Crystal record: AlIrZn2 (I-4m2)

This crystal was modelled from MgIrZn2 (I-4m2) by replacing Mg by Al.

Method
We optimised the atoms and lattice with plane-wave r2SCAN in our DFT code, keeping the symmetry. For comparison we relaxed it with PBEsol (our DFT code).

Computing times, on virtual CPUs of a shared AMD EPYC server
Method | k-points | One run
r2SCAN (our DFT code) | 14×14×14 | 71 s on 1 CPU
PBEsol (our DFT code) | 14×14×14 | 49 s on 1 CPU
r2SCAN+SOC (our DFT code) | 14×14×14 | 2.6 min on 1 CPU
r2SCAN-L (VASP) | 14×14×14 | not given
HSE06 (our DFT code) | 11×11×11 | 57 s on 6 CPUs
One run is the wall time to compute the 4-atom cell from scratch, at fixed geometry with those k-points, plus any analysis of its bands, orbitals and charges, which differs between methods.

The plasma energy is the unscreened one, from the bands' slopes on the Fermi surface, which was sampled on a fine grid of its own, and not on the k-mesh. It is not the plasmon's energy, which is shifted by transitions between bands. Among metals that have been measured, Drude fits to optical data mostly come within 10% of such values for simple and noble metals. They are up to about 40% lower for transition metals and their compounds, and lower still for strongly correlated ones. The mean over directions is a root mean square. Spin-orbit coupling can matter with Ir: in tests on metals with 5d elements, it lowered the plasma energy by 5% typically and 17% at most. The product ρλ of resistivity and mean free path follows from the Fermi surface alone, which was sampled on a fine grid of its own, and not on the k-mesh. It assumes one mean free path λ for all electrons, and gives neither ρ nor λ by itself. The smaller it is, the less resistivity a thin film's or wire's surfaces add. As a guide to real films it is rough: among metals that have been measured, fits to resistivity against thickness match it for some, and are larger for most, at times tenfold. The mean over directions is a harmonic one, and can be far from the value in any one direction: here the values in the basal plane and along c differ by a factor of up to 1.8. Spin-orbit coupling can matter with Ir: in tests on W and Pt, it raised ρλ by 10 to 25%.

Structure
data_AlIrZn2
_symmetry_space_group_name_H-M 'I-4m2'
_symmetry_Int_Tables_number 119
_cell_length_a 3.77
_cell_length_b 3.77
_cell_length_c 7.727
_cell_angle_alpha 90
_cell_angle_beta 90
_cell_angle_gamma 90
loop_
_atom_site_label
_atom_site_fract_x
_atom_site_fract_y
_atom_site_fract_z
Al1 0 0 0
Zn1 0 0 0.5
Zn2 0 0.5 0.25
Ir1 0.5 0 0.25

Properties
Method | Formation energy (eV/atom) | Volume per atom (Å³) | Drude plasma energy (mean over directions), in eV | Resistivity times mean free path, ρλ (mean over directions), in 10⁻¹⁶ Ω m²
r2SCAN | −0.429 | 13.73 | 5.01 | 13.6
PBEsol | −0.381 | 13.61 | 4.88 | 13.5

It has no band gap in r2SCAN, and the states at the Fermi level are mainly Ir d and Al p. It has none in HSE06 either.

Stability
At 0 K, PBEsol finds no imaginary vibration in a supercell of 500 atoms.